Relaxed structures: BaAs2O6

In BaAs2O6, one As atom in 8 (6-fold site) was replaced by P, Ge or Sn. All runs used one cell of 36 atoms, in which the atoms and the lattice relaxed.

BaAs2O6 (C2/c), relaxed in r2SCAN+D3(BJ):
{"group": "C2/c", "cell": {"a": 7.32, "b": 17.781, "c": 4.978, "beta": 128.67}, "sites": [["As", "4e", 0, 0.3115, 0.25], ["As", "4e", 0, 0.4654, 0.25], ["Ba", "4e", 0, 0.1435, 0.75], ["O", "8f", 0.1461, 0.2673, 0.1473], ["O", "8f", 0.179, 0.4695, 0.1074], ["O", "8f", 0.1845, 0.3842, 0.539]]}

BaAs2O6 (C2/c), relaxed in HISS:
{"group": "C2/c", "cell": {"a": 7.356, "b": 17.7, "c": 4.961, "beta": 128.59}, "sites": [["As", "4e", 0, 0.3129, 0.25], ["As", "4e", 0, 0.466, 0.25], ["Ba", "4e", 0, 0.145, 0.75], ["O", "8f", 0.1437, 0.2683, 0.1489], ["O", "8f", 0.1739, 0.4696, 0.1045], ["O", "8f", 0.1791, 0.3849, 0.5352]]}

P substituting for As (6-fold site) in BaAs2O6 (C2/c), 1 in 8, relaxed in r2SCAN:
36
Lattice="7.3306 0 0.0601 1.2058 0 7.774 3.6653 -8.8664 0.0301" pbc="T T T"
O 4.868 -2.045 0.211
O 8.212 -8.297 0.523
O 7.946 -4.787 0.631
P 6.565 -8.248 1.024
Ba 2.9 -6.358 0.994
As 6.565 -5.591 1.024
O 5.184 -4.787 1.418
O 4.918 -8.297 1.525
O 8.262 -2.045 1.838
O 6.987 -6.916 2.116
O 3.134 -0.483 2.266
O 2.76 -4.14 2.513
Ba 5.031 -2.537 2.949
As 1.41 -0.589 2.885
As 8.714 -3.33 2.967
O 7.324 -4.106 3.383
O 6.979 -0.533 3.509
O 10.377 -6.81 3.82
O 1.882 -2.032 4.006
O 5.261 -8.316 4.324
O 4.89 -4.728 4.487
As 10.833 -8.256 4.941
Ba 7.168 -6.321 4.911
As 3.503 -5.52 4.881
O 9.446 -4.728 5.336
O 9.075 -8.316 5.499
O 5.123 -2.032 5.756
O 3.959 -6.81 6.003
O 7.357 -0.533 6.313
O 7.012 -4.106 6.44
As 5.622 -3.33 6.855
Ba 9.304 -2.537 6.874
As 5.595 -0.589 6.878
O 4.245 -4.14 7.25
O 3.871 -0.483 7.496
O 7.349 -6.916 7.707

P substituting for As (6-fold site) in BaAs2O6 (C2/c), 1 in 8, relaxed in PBEsol:
36
Lattice="7.3023 0 0.0028 1.1408 0 7.7215 3.6512 -8.8241 0.0014" pbc="T T T"
O 4.856 -2.053 0.189
O 8.186 -8.251 0.477
O 7.935 -4.737 0.583
P 6.532 -8.201 0.968
Ba 2.881 -6.326 0.966
As 6.532 -5.534 0.968
O 5.129 -4.737 1.353
O 4.878 -8.251 1.458
O 8.208 -2.053 1.746
O 6.951 -6.871 2.066
O 3.119 -0.482 2.244
O 2.755 -4.148 2.496
As 8.658 -3.346 2.886
Ba 4.988 -2.526 2.893
As 1.383 -0.592 2.857
O 7.245 -4.117 3.289
O 6.912 -0.536 3.416
O 10.299 -6.762 3.7
O 1.854 -2.037 3.989
O 5.222 -8.271 4.276
O 4.861 -4.677 4.443
As 10.754 -8.211 4.83
Ba 7.103 -6.291 4.828
As 3.451 -5.462 4.827
O 9.344 -4.677 5.214
O 8.984 -8.271 5.38
O 5.049 -2.037 5.665
O 3.906 -6.762 5.957
O 7.293 -0.536 6.24
O 6.96 -4.117 6.368
As 5.547 -3.346 6.77
Ba 9.217 -2.526 6.764
As 5.52 -0.592 6.797
O 4.148 -4.148 7.158
O 3.784 -0.482 7.41
O 7.254 -6.871 7.591

P substituting for As (6-fold site) in BaAs2O6 (C2/c), 1 in 8, relaxed in r2SCAN+D3(BJ):
36
Lattice="7.294 0 0.041 1.1799 0 7.7287 3.647 -8.832 0.0205" pbc="T T T"
O 4.846 -2.042 0.203
O 8.175 -8.263 0.504
O 7.914 -4.759 0.611
P 6.53 -8.212 1.002
Ba 2.883 -6.346 0.981
As 6.53 -5.557 1.002
O 5.146 -4.759 1.393
O 4.885 -8.263 1.5
O 8.213 -2.042 1.801
O 6.95 -6.883 2.092
O 3.118 -0.481 2.251
O 2.749 -4.133 2.496
As 8.663 -3.329 2.928
Ba 4.998 -2.516 2.922
As 1.396 -0.591 2.866
O 7.269 -4.099 3.341
O 6.93 -0.531 3.467
O 10.312 -6.779 3.767
O 1.867 -2.029 3.985
O 5.23 -8.285 4.293
O 4.863 -4.702 4.455
As 3.473 -5.488 4.846
As 10.767 -8.221 4.887
Ba 7.12 -6.307 4.866
O 9.376 -4.702 5.278
O 9.01 -8.285 5.44
O 5.079 -2.029 5.706
O 3.927 -6.779 5.966
O 7.309 -0.531 6.266
O 6.97 -4.099 6.392
As 5.576 -3.329 6.804
Ba 9.241 -2.516 6.81
As 5.549 -0.591 6.826
O 4.197 -4.133 7.195
O 3.827 -0.481 7.44
O 7.289 -6.883 7.641

P substituting for As (6-fold site) in BaAs2O6 (C2/c), 1 in 8, relaxed in HISS:
36
Lattice="7.3272 0 0.0711 1.2173 0 7.7164 3.6636 -8.7937 0.0355" pbc="T T T"
O 4.843 -2.021 0.205
O 8.192 -8.232 0.528
O 7.929 -4.758 0.648
P 6.563 -8.186 1.027
Ba 2.9 -6.288 0.991
As 6.563 -5.559 1.027
O 5.198 -4.758 1.406
O 4.935 -8.232 1.526
O 8.284 -2.021 1.848
O 6.967 -6.866 2.103
O 3.114 -0.481 2.253
O 2.751 -4.096 2.509
Ba 5.037 -2.531 2.931
As 1.413 -0.578 2.865
As 8.716 -3.29 2.962
O 7.341 -4.066 3.36
O 7.004 -0.527 3.5
O 10.402 -6.761 3.815
O 1.862 -2.005 3.972
O 5.242 -8.247 4.292
O 4.881 -4.697 4.471
As 3.509 -5.486 4.849
As 10.836 -8.193 4.92
Ba 7.172 -6.259 4.885
O 9.463 -4.697 5.299
O 9.102 -8.247 5.478
O 5.155 -2.005 5.726
O 3.942 -6.761 5.954
O 7.34 -0.527 6.27
O 7.003 -4.066 6.41
As 5.628 -3.29 6.808
Ba 9.307 -2.531 6.839
As 5.604 -0.578 6.834
O 4.266 -4.096 7.19
O 3.903 -0.481 7.446
O 7.377 -6.866 7.667

Ge substituting for As (6-fold site) in BaAs2O6 (C2/c), 1 in 8, spin-polarized, relaxed in r2SCAN:
36
Lattice="7.3636 0 -0.0674 1.0755 0 7.765 3.6818 -8.9395 -0.0337" pbc="T T T"
O 4.932 -2.081 0.109
O 8.385 -8.405 0.328
O 7.953 -4.739 0.513
Ge 6.578 -8.334 0.912
Ba 2.896 -6.437 0.945
As 6.578 -5.596 0.912
O 5.202 -4.739 1.31
O 4.77 -8.405 1.495
O 8.223 -2.081 1.714
O 7.039 -6.814 2.056
O 3.062 -0.567 2.401
O 2.681 -4.176 2.505
As 8.669 -3.347 2.844
Ba 4.977 -2.511 2.866
As 1.328 -0.591 2.889
O 7.278 -4.156 3.253
O 6.923 -0.554 3.404
O 10.347 -6.873 3.636
O 1.734 -2.088 4.05
O 5.185 -8.402 4.286
O 4.814 -4.785 4.407
As 10.797 -8.35 4.76
Ba 7.115 -6.419 4.794
As 3.434 -5.597 4.828
O 9.417 -4.785 5.181
O 9.046 -8.402 5.302
O 5.133 -2.088 5.606
O 3.883 -6.873 5.953
O 7.308 -0.554 6.184
O 6.952 -4.156 6.335
As 5.562 -3.347 6.744
Ba 9.253 -2.511 6.722
As 5.539 -0.591 6.766
O 4.187 -4.176 7.15
O 3.805 -0.567 7.255
O 7.192 -6.814 7.532

Ge substituting for As (6-fold site) in BaAs2O6 (C2/c), 1 in 8, spin-polarized, relaxed in PBEsol (doubtful):
36
Lattice="7.3476 0 -0.1039 1.0343 0 7.7245 3.6738 -8.8982 -0.0519" pbc="T T T"
O 4.919 -2.083 0.107
O 8.373 -8.353 0.288
O 7.958 -4.684 0.497
Ge 6.558 -8.282 0.875
Ba 2.885 -6.402 0.927
As 6.558 -5.534 0.875
O 5.158 -4.684 1.253
O 4.744 -8.353 1.461
O 8.198 -2.083 1.643
O 7.017 -6.766 2.027
O 3.06 -0.567 2.383
O 2.688 -4.188 2.502
As 8.633 -3.363 2.779
Ba 4.951 -2.503 2.836
As 1.317 -0.598 2.872
O 7.223 -4.157 3.195
O 6.884 -0.566 3.344
O 10.305 -6.832 3.55
O 1.724 -2.093 4.03
O 5.165 -8.361 4.259
O 4.804 -4.74 4.38
As 10.749 -8.309 4.685
Ba 7.076 -6.386 4.737
As 3.402 -5.546 4.789
O 9.347 -4.74 5.094
O 8.986 -8.361 5.215
O 5.08 -2.093 5.548
O 3.846 -6.832 5.924
O 7.267 -0.566 6.13
O 6.928 -4.157 6.278
Ba 9.2 -2.503 6.638
As 5.519 -3.363 6.694
As 5.486 -0.598 6.706
O 4.115 -4.188 7.075
O 3.744 -0.567 7.194
O 7.134 -6.766 7.447

Ge substituting for As (6-fold site) in BaAs2O6 (C2/c), 1 in 8, spin-polarized, relaxed in r2SCAN+D3(BJ):
36
Lattice="7.3329 0 -0.071 1.0669 0 7.7321 3.6665 -8.9068 -0.0355" pbc="T T T"
O 4.915 -2.078 0.11
O 8.352 -8.372 0.323
O 7.926 -4.713 0.509
Ge 6.55 -8.299 0.904
Ba 2.883 -6.42 0.94
As 6.55 -5.568 0.904
O 5.173 -4.713 1.3
O 4.747 -8.372 1.486
O 8.185 -2.078 1.699
O 7.014 -6.786 2.046
O 3.052 -0.566 2.389
O 2.678 -4.167 2.494
As 8.633 -3.343 2.827
Ba 4.957 -2.49 2.853
As 1.321 -0.593 2.876
O 7.241 -4.15 3.234
O 6.889 -0.554 3.385
O 10.3 -6.844 3.612
O 1.728 -2.084 4.034
O 5.165 -8.372 4.267
O 4.799 -4.759 4.389
As 10.75 -8.316 4.735
Ba 7.083 -6.41 4.77
As 3.417 -5.567 4.806
O 9.367 -4.759 5.152
O 9.002 -8.372 5.274
O 5.105 -2.084 5.578
O 3.866 -6.844 5.929
O 7.277 -0.554 6.156
O 6.925 -4.15 6.306
As 5.534 -3.343 6.714
Ba 9.209 -2.49 6.688
As 5.513 -0.593 6.736
O 4.155 -4.167 7.118
O 3.782 -0.566 7.223
O 7.153 -6.786 7.495

Sn substituting for As (6-fold site) in BaAs2O6 (C2/c), 1 in 8, spin-polarized, relaxed in r2SCAN:
36
Lattice="7.3971 0 -0.1671 0.9753 0 7.8388 3.6985 -9.0357 -0.0836" pbc="T T T"
O 5.003 -2.104 0.001
O 8.531 -8.532 0.133
O 7.975 -4.744 0.416
Sn 6.594 -8.439 0.834
As 6.594 -5.578 0.834
Ba 2.896 -6.422 0.917
O 5.214 -4.744 1.252
O 4.657 -8.532 1.534
O 8.185 -2.104 1.666
O 7.101 -6.768 1.997
O 2.629 -4.182 2.531
O 2.984 -0.648 2.531
As 8.638 -3.381 2.783
Ba 4.957 -2.586 2.833
As 1.236 -0.629 2.969
O 7.257 -4.198 3.203
O 6.871 -0.571 3.381
O 10.329 -6.961 3.541
O 1.613 -2.133 4.124
O 5.126 -8.504 4.287
O 4.759 -4.876 4.392
As 10.781 -8.434 4.669
Ba 7.082 -6.457 4.753
As 3.383 -5.682 4.837
O 9.405 -4.876 5.114
O 9.037 -8.504 5.219
O 5.154 -2.133 5.549
O 3.835 -6.961 5.965
O 7.293 -0.571 6.125
O 6.907 -4.198 6.303
As 5.526 -3.381 6.723
Ba 9.207 -2.586 6.673
As 5.531 -0.629 6.704
O 4.138 -4.182 7.142
O 3.783 -0.648 7.142
O 7.063 -6.768 7.509

Sn substituting for As (6-fold site) in BaAs2O6 (C2/c), 1 in 8, spin-polarized, relaxed in PBEsol (doubtful):
36
Lattice="7.3755 0 -0.2152 0.9202 0 7.7826 3.6877 -8.9908 -0.1076" pbc="T T T"
O 4.971 -2.101 0.002
O 8.511 -8.475 0.079
O 7.976 -4.683 0.398
Sn 6.569 -8.387 0.785
As 6.569 -5.516 0.785
Ba 2.881 -6.397 0.892
O 5.161 -4.683 1.171
O 4.626 -8.475 1.49
O 8.166 -2.101 1.567
O 7.061 -6.716 1.96
O 2.636 -4.203 2.522
O 2.988 -0.642 2.514
As 8.597 -3.397 2.688
Ba 4.922 -2.577 2.792
As 1.229 -0.634 2.947
O 7.19 -4.192 3.112
O 6.826 -0.586 3.301
O 10.275 -6.915 3.429
O 1.599 -2.142 4.092
O 5.101 -8.462 4.255
O 4.742 -4.827 4.353
As 10.716 -8.39 4.568
Ba 7.029 -6.414 4.676
As 3.341 -5.626 4.783
O 9.316 -4.827 4.999
O 8.957 -8.462 5.097
O 5.083 -2.142 5.475
O 3.783 -6.915 5.923
O 7.231 -0.586 6.051
O 6.868 -4.192 6.24
Ba 9.135 -2.577 6.56
As 5.453 -0.634 6.62
As 5.461 -3.397 6.663
O 4.046 -4.203 7.045
O 3.694 -0.642 7.052
O 6.996 -6.716 7.392

Sn substituting for As (6-fold site) in BaAs2O6 (C2/c), 1 in 8, spin-polarized, relaxed in r2SCAN+D3(BJ):
36
Lattice="7.3587 0 -0.1858 0.9494 0 7.7955 3.6793 -9.0031 -0.0929" pbc="T T T"
O 4.978 -2.1 -0.005
O 8.491 -8.498 0.114
O 7.938 -4.718 0.395
Sn 6.558 -8.409 0.812
As 6.558 -5.552 0.812
Ba 2.878 -6.417 0.905
O 5.177 -4.718 1.228
O 4.624 -8.498 1.51
O 8.137 -2.1 1.629
O 7.067 -6.74 1.972
O 2.616 -4.178 2.514
O 2.971 -0.645 2.518
As 8.587 -3.375 2.747
Ba 4.924 -2.56 2.804
As 1.224 -0.627 2.95
O 7.203 -4.188 3.163
O 6.823 -0.571 3.342
O 10.263 -6.932 3.49
O 1.6 -2.13 4.104
O 5.096 -8.474 4.26
O 4.731 -4.849 4.362
As 10.712 -8.404 4.617
Ba 7.032 -6.449 4.71
As 3.353 -5.653 4.803
O 9.334 -4.849 5.057
O 8.969 -8.474 5.159
O 5.105 -2.13 5.501
O 3.801 -6.932 5.93
O 7.241 -0.571 6.077
O 6.862 -4.188 6.256
Ba 9.14 -2.56 6.615
As 5.477 -3.375 6.672
As 5.482 -0.627 6.655
O 4.09 -4.178 7.091
O 3.735 -0.645 7.087
O 6.998 -6.74 7.447
